Computed properties of Pt3NiSi4 (P21/m)

The starting structure is that of PtSi (Pnma), with 1/4 of the Pt replaced by Ni in one ordered arrangement.

The geometry is from PBEsol (VASP, 450 eV cutoff) under symmetry constraints. Values from the machine-learned potential PET-OMat-S follow a separate relaxation.

Computing times, on virtual CPUs of a shared server
Method | k-points | One run
PBEsol (VASP) | 6×9×3 | 4.6 min on 4 CPUs
PET-OMat-S | n/a | under 1 s on 1 CPU
One run is the wall time to compute the 16-atom cell from scratch, at fixed geometry with those k-points, plus any analysis of its bands, orbitals and charges, which differs between methods.

The density of states is a broadened average over interpolated bands, and can be 20% or more from the value at the Fermi level itself. The properties listed below are for a state with no moment on Ni. The k-mesh alone can make changes of about 3% in the density of states, so its trend here is hardly resolved.

Monoclinic, P21/m (No. 11), with a = 5.450 Å, b = 3.536 Å, c = 11.737 Å, β = 90.2°
Si 2e (0.678, 1/4, 0.0418), 2e (0.700, 1/4, 0.5416), 2e (0.165, 1/4, 0.2207), 2e (0.169, 1/4, 0.6955)
Ni 2e (0.006, 1/4, 0.4089)
Pt 2e (0.504, 1/4, 0.3510), 2e (0.503, 3/4, 0.1565), 2e (0.002, 3/4, 0.0984)

Formation energy (eV/atom): PBEsol gives −0.697, PET-OMat-S gives −0.608
Volume per atom (Å³): PBEsol gives 14.14, PET-OMat-S gives 14.54
Bulk modulus (GPa): PET-OMat-S gives 171
Density of states within 0.4 eV of E_F (states/eV per atom): PBEsol gives 0.26

It has no band gap in PBEsol.

At 0 K, PET-OMat-S finds no imaginary vibration in a supercell of 64 atoms.